LaMnAl6 (P4/mmm)

LaMnAl6 was built from SrCuAl6 (P4/mmm) by replacing Cu by Mn, then replacing Sr by La.

Method
The geometry is from PBEsol (VASP, 520 eV cutoff) under symmetry constraints. Values from the hybrid HSE06 (our DFT code) follow a separate relaxation.

Computing times, on virtual CPUs of a shared AMD EPYC server
Method | k-points | One run
PBEsol (VASP) | 9×9×5 | not given
SCAN+rVV10 (VASP) | 9×9×5 | not given
r2SCAN (our DFT code) | 9×9×5 | 45 s on 1 CPU
HSE06 (our DFT code) | 7×7×4 | 2.1 min on 4 CPUs
PBEsol+DMFT (w2dynamics) | 8×8×4 | not given
One run is the wall time to compute the 8-atom cell from scratch, at fixed geometry with those k-points, plus any analysis of its bands, orbitals and charges, which differs between methods. DMFT's k-points and times are for primitive cells, which can have fewer atoms, and one run covers its bands and all the iterations of its loop.

The formation energy's elemental references include antiferromagnetic fcc Mn. The anisotropy is the energy with the spins across an axis, as a mean over such directions, less that with them along it. Here that axis is the crystal's main axis of symmetry. It is the spin-orbit part alone, with no dipolar or shape energy, for a perfectly ordered crystal at 0 K, from the magnetic force theorem on a finer k-mesh than the one listed (in the first method, 15×15×8). In tests on 17 metals, PBEsol gave the measured sign for 16, but came within a factor of two for only 10. HSE06 tends to make a metal's bands too wide and its moments too large, so a GGA is often nearer to measurement. Bulk LaMnAl6 was computed with parallel spins. At its relaxed geometry under PBEsol, the lower of two antiparallel starts ends within 15 meV per magnetic atom, so the true order is left open.

Properties
Property | Method and value
Formation energy (eV/atom) | PBEsol gives −0.214
Spin moment per atom (μB) | PBEsol gives 0.31, HSE06 gives 0.39
Volume per atom (Å³) | PBEsol gives 18.98
Magnetocrystalline anisotropy (positive for an easy axis), in meV/atom | PBEsol gives −0.038

It has no band gap in PBEsol, and the states at the Fermi level are mainly Mn d. It has none in HSE06 either. r2SCAN-L in the program VASP has no result, as it failed a test of convergence. Dynamical mean-field theory (PBEsol+DMFT in w2dynamics; U = 6 eV and J = 0.76 eV on Mn d; no 4f states) describes the paramagnet at 600 K. Such results depend on U and J. The paramagnet is a bad metal, in which d electrons of Mn scatter too strongly to form quasiparticles, so it has no mass enhancement. It has unscreened d moments of up to 2.3 μB.

Stability
At 0 K, LDA in our DFT code finds no imaginary vibration at the zone centre.

Structure
The crystal is tetragonal (P4/mmm). Its primitive cell in POSCAR format:
LaMnAl6
1.0
4.2161 0 0
0 4.2161 0
0 0 8.5413
Al Mn La
6 1 1
Direct
0.5 0.5 0.1458
0.5 0.5 0.8542
0 0.5 0.3364
0 0.5 0.6636
0.5 0 0.3364
0.5 0 0.6636
0 0 0.5
0 0 0